Computed properties of BaCoS2O8 (R-3)

BaCoS2O8 was modelled from BaMnS2O8 (R-3) by replacing Mn by Co.

Structure relaxed by r2SCAN in the program VASP. Also run on that structure: the hybrid HSE06 (VASP). Relaxed separately: PBEsol (VASP) and the machine-learned potential MACE-MPA-0.

Computing times, on virtual CPUs of a shared Intel Xeon server
Method | k-points | One run
r2SCAN (VASP) | 8×8×8 | not given
PBEsol (VASP) | 8×8×8 | not given
HSE06 (VASP) | 4×4×4 | not given
MACE-MPA-0 | n/a | under 1 s on 1 CPU
PBEsol+DMFT (w2dynamics) | 8×8×8 | 13 min on 8 CPUs
One run is the wall time to compute the 12-atom cell from scratch, at fixed geometry with those k-points, plus any analysis of its bands, orbitals and charges, which differs between methods. DMFT's k-points and times are for primitive cells, which can have fewer atoms, and one run covers its bands and all the iterations of its loop.

The formation energy's elemental references include the S8 molecule. The spins were started parallel, and another order may lie lower.

Property | r2SCAN | HSE06 | PBEsol | MACE-MPA-0
Band gap (eV) | 1.88 | 5.03 | 0.45 | n/a
Formation energy (eV/atom) | −1.969 | n/a | −1.786 | n/a
Spin moment per atom (μB) | 0.25 | 0.25 | 0.25 | n/a
Volume per atom (Å³) | 12.58 | n/a | 12.38 | 13.44
Bulk modulus (GPa) | n/a | n/a | n/a | 46

In r2SCAN the valence edge is mainly Co d; the conduction edge is mainly Co d. Dynamical mean-field theory (PBEsol+DMFT in w2dynamics; U = 8.1 eV and J = 0.88 eV on Co d; a static U of 8 eV on O p and 3 eV on S p) describes the paramagnet at 600 K. Such results depend on U and J, and a gap is typically 0.6 eV off. The paramagnet is an insulator, whose states are 93% Co d just below the gap and 96% just above. It has a gap of about 5.3 eV and unscreened d moments of up to 2.9 μB.

At 0 K, MACE-MPA-0 finds no imaginary vibration in a supercell of 48 atoms.

The crystal is trigonal (R-3). Its primitive cell in POSCAR format:
BaCoS2O8
1.0
4.8876 0 0
-2.4438 -4.2327 0
0 2.8218 -7.2975
O S Co Ba
8 2 1 1
Direct
0.3107 0.6215 0.9322
0.6893 0.3785 0.0678
0.5018 0.4282 0.668
0.4982 0.5718 0.332
0.2398 0.7416 0.668
0.7602 0.2584 0.332
0.9264 0.1662 0.668
0.0736 0.8338 0.332
0.2429 0.4857 0.7286
0.7571 0.5143 0.2714
0.5 0 0.5
0 0 0

Co has 6 O at 2.09 Å; S has 4 O at 1.48 to 1.49 Å.